Crystal record: AgGaSeTe (Fmmm)

This crystal was built from InGaSeTe (Ima2; itself made from InGaSe2 by substitution) by rearranging the Se and Te atoms into a pattern of space group Fmmm, then replacing In by Ag.

Method
The geometry is from PBEsol (GPAW, 550 eV cutoff) under symmetry constraints. Values from the machine-learned potential PET-OMat-S follow a separate relaxation.

Computing times, on virtual CPUs of a shared server
Method | k-points | One run
PBEsol (GPAW) | 7×7×7 | 2.8 min on 8 CPUs
PET-OMat-S | n/a | under 1 s on 1 CPU
One run is the wall time to compute the 8-atom cell from scratch, at fixed geometry with those k-points, plus any analysis of its bands, orbitals and charges, which differs between methods.

The cell's proportions changed by 24% as it relaxed. A machine-learned potential finds that this structure, once disturbed, distorts and gains at least 142 meV per atom. The density of states is a broadened average over interpolated bands, and can be 20% or more from the value at the Fermi level itself.

Structure
data_AgGaSeTe
_symmetry_space_group_name_H-M 'Fmmm'
_symmetry_Int_Tables_number 69
_cell_length_a 6.356
_cell_length_b 9.784
_cell_length_c 11.837
_cell_angle_alpha 90
_cell_angle_beta 90
_cell_angle_gamma 90
loop_
_atom_site_label
_atom_site_fract_x
_atom_site_fract_y
_atom_site_fract_z
Ga1 0.243 0 0
Se1 0 0.189 0
Te1 0 0 0.3199
Ag1 0.25 0.25 0.25

Properties
Property | PBEsol | PET-OMat-S
Formation energy (eV/atom) | −0.161 | −0.193
Volume per atom (Å³) | 23.01 | 24.93
Density of states at E_F (states/eV per atom) | 0.06 | n/a

It has no band gap in PBEsol.

Stability
At 0 K, PET-OMat-S finds it unstable, with imaginary vibration at the zone centre (down to 55i cm⁻¹).